Relaxed structures: CuGePSe

In CuGePSe, one Se atom in 13 was replaced by As, Sb or Bi. All runs used one cell of 52 atoms, in which the atoms and the lattice relaxed.

As substituting for Se in CuGePSe (R3m), 1 in 13, relaxed in r2SCAN:
{"group": "R3", "cell": {"a": 13.85, "c": 19.064}, "sites": [["As", "3a", 0, 0, 0.8308], ["Cu", "3a", 0, 0, 0.4606], ["Cu", "9b", 0.0264, 0.4362, 0.1274], ["Cu", "9b", 0.0521, 0.8729, 0.7949], ["Cu", "9b", 0.1023, 0.7437, 0.1268], ["Cu", "9b", 0.179, 0.0511, 0.1265], ["Ge", "3a", 0, 0, 0.9543], ["Ge", "9b", 0.0267, 0.4358, 0.6282], ["Ge", "9b", 0.0509, 0.8714, 0.2947], ["Ge", "9b", 0.1037, 0.7441, 0.6276], ["Ge", "9b", 0.1794, 0.0515, 0.6287], ["P", "3a", 0, 0, 0.3452], ["P", "9b", 0.026, 0.4361, 0.0119], ["P", "9b", 0.0517, 0.8713, 0.6789], ["P", "9b", 0.1023, 0.7441, 0.0113], ["P", "9b", 0.1777, 0.051, 0.011], ["Se", "9b", 0.0249, 0.4352, 0.5041], ["Se", "9b", 0.0511, 0.8718, 0.1709], ["Se", "9b", 0.1028, 0.7433, 0.5036], ["Se", "9b", 0.1796, 0.0519, 0.5047]]}

As substituting for Se in CuGePSe (R3m), 1 in 13, relaxed in PBEsol:
{"group": "R3", "cell": {"a": 13.811, "c": 18.957}, "sites": [["As", "3a", 0, 0, 0.4785], ["Cu", "3a", 0, 0, 0.8459], ["Cu", "9b", 0.0251, 0.5899, 0.513], ["Cu", "9b", 0.0509, 0.1789, 0.18], ["Cu", "9b", 0.1027, 0.3601, 0.5125], ["Cu", "9b", 0.1802, 0.1278, 0.512], ["Ge", "3a", 0, 0, 0.3531], ["Ge", "9b", 0.0264, 0.5892, 0.0133], ["Ge", "9b", 0.0515, 0.1796, 0.6791], ["Ge", "9b", 0.1028, 0.36, 0.0126], ["Ge", "9b", 0.1795, 0.1285, 0.0128], ["P", "3a", 0, 0, 0.9619], ["P", "9b", 0.0249, 0.5895, 0.6292], ["P", "9b", 0.0507, 0.1773, 0.2961], ["P", "9b", 0.1026, 0.3594, 0.6287], ["P", "9b", 0.1803, 0.1286, 0.6285], ["Se", "9b", 0.0262, 0.5895, 0.1391], ["Se", "9b", 0.0523, 0.1797, 0.8047], ["Se", "9b", 0.1019, 0.3583, 0.1385], ["Se", "9b", 0.1794, 0.1284, 0.1384]]}

Sb substituting for Se in CuGePSe (R3m), 1 in 13, relaxed in r2SCAN:
{"group": "R3", "cell": {"a": 13.89, "c": 19.156}, "sites": [["Cu", "3a", 0, 0, 0.4603], ["Cu", "9b", 0.0277, 0.4372, 0.1269], ["Cu", "9b", 0.0569, 0.8642, 0.7916], ["Cu", "9b", 0.1027, 0.7448, 0.1265], ["Cu", "9b", 0.1792, 0.0509, 0.1281], ["Ge", "3a", 0, 0, 0.9608], ["Ge", "9b", 0.0268, 0.4361, 0.6293], ["Ge", "9b", 0.0509, 0.8716, 0.2952], ["Ge", "9b", 0.1041, 0.7429, 0.6271], ["Ge", "9b", 0.1803, 0.0518, 0.6282], ["P", "3a", 0, 0, 0.3454], ["P", "9b", 0.0261, 0.4361, 0.0118], ["P", "9b", 0.0526, 0.8703, 0.6767], ["P", "9b", 0.1023, 0.744, 0.0114], ["P", "9b", 0.1788, 0.0514, 0.0131], ["Sb", "3a", 0, 0, 0.8273], ["Se", "9b", 0.0241, 0.4326, 0.5053], ["Se", "9b", 0.0508, 0.8715, 0.1716], ["Se", "9b", 0.1021, 0.744, 0.5031], ["Se", "9b", 0.1794, 0.0523, 0.5045]]}

Sb substituting for Se in CuGePSe (R3m), 1 in 13, relaxed in PBEsol:
{"group": "R3", "cell": {"a": 13.847, "c": 19.053}, "sites": [["Cu", "3a", 0, 0, 0.5384], ["Cu", "9b", 0.0242, 0.589, 0.2056], ["Cu", "9b", 0.0507, 0.179, 0.8707], ["Cu", "9b", 0.1036, 0.3615, 0.2054], ["Cu", "9b", 0.1938, 0.1366, 0.208], ["Ge", "3a", 0, 0, 0.039], ["Ge", "9b", 0.0281, 0.5903, 0.7061], ["Ge", "9b", 0.052, 0.1805, 0.372], ["Ge", "9b", 0.1031, 0.3603, 0.7037], ["Ge", "9b", 0.1792, 0.1283, 0.7047], ["P", "3a", 0, 0, 0.6539], ["P", "9b", 0.0249, 0.5897, 0.3213], ["P", "9b", 0.0512, 0.1785, 0.9862], ["P", "9b", 0.1026, 0.3595, 0.321], ["P", "9b", 0.182, 0.1294, 0.3232], ["Sb", "3a", 0, 0, 0.1743], ["Se", "9b", 0.0249, 0.5885, 0.8319], ["Se", "9b", 0.053, 0.1796, 0.4973], ["Se", "9b", 0.0992, 0.3576, 0.8296], ["Se", "9b", 0.1793, 0.1287, 0.8299]]}

Bi substituting for Se in CuGePSe (R3m), 1 in 13, relaxed in r2SCAN:
{"group": "R3", "cell": {"a": 13.898, "c": 19.219}, "sites": [["Bi", "3a", 0, 0, 0.8231], ["Cu", "3a", 0, 0, 0.4602], ["Cu", "9b", 0.029, 0.4375, 0.1265], ["Cu", "9b", 0.06, 0.8585, 0.7895], ["Cu", "9b", 0.1015, 0.744, 0.1266], ["Cu", "9b", 0.1796, 0.051, 0.1287], ["Ge", "3a", 0, 0, 0.9618], ["Ge", "9b", 0.027, 0.4365, 0.6303], ["Ge", "9b", 0.0509, 0.8718, 0.2954], ["Ge", "9b", 0.1047, 0.7424, 0.6274], ["Ge", "9b", 0.181, 0.0522, 0.6278], ["P", "3a", 0, 0, 0.3456], ["P", "9b", 0.0264, 0.4362, 0.0119], ["P", "9b", 0.0529, 0.8701, 0.6756], ["P", "9b", 0.1021, 0.7437, 0.0117], ["P", "9b", 0.1786, 0.0512, 0.0141], ["Se", "9b", 0.0242, 0.4316, 0.5062], ["Se", "9b", 0.0507, 0.8714, 0.172], ["Se", "9b", 0.1034, 0.7451, 0.5034], ["Se", "9b", 0.1796, 0.0534, 0.5044]]}

Bi substituting for Se in CuGePSe (R3m), 1 in 13, relaxed in PBEsol:
{"group": "R3", "cell": {"a": 13.854, "c": 19.109}, "sites": [["Bi", "3a", 0, 0, 0.1788], ["Cu", "3a", 0, 0, 0.5386], ["Cu", "9b", 0.0238, 0.59, 0.2055], ["Cu", "9b", 0.0507, 0.1793, 0.87], ["Cu", "9b", 0.104, 0.363, 0.2057], ["Cu", "9b", 0.1911, 0.7271, 0.8769], ["Ge", "3a", 0, 0, 0.0384], ["Ge", "9b", 0.0293, 0.5909, 0.7058], ["Ge", "9b", 0.0524, 0.1813, 0.3724], ["Ge", "9b", 0.1036, 0.3605, 0.7027], ["Ge", "9b", 0.1791, 0.1282, 0.7045], ["P", "3a", 0, 0, 0.6537], ["P", "9b", 0.025, 0.59, 0.3209], ["P", "9b", 0.0509, 0.1781, 0.9852], ["P", "9b", 0.1027, 0.3598, 0.3209], ["P", "9b", 0.1825, 0.1295, 0.3244], ["Se", "9b", 0.0252, 0.5875, 0.8315], ["Se", "9b", 0.0542, 0.1798, 0.4974], ["Se", "9b", 0.0979, 0.3575, 0.8285], ["Se", "9b", 0.1793, 0.1288, 0.8295]]}
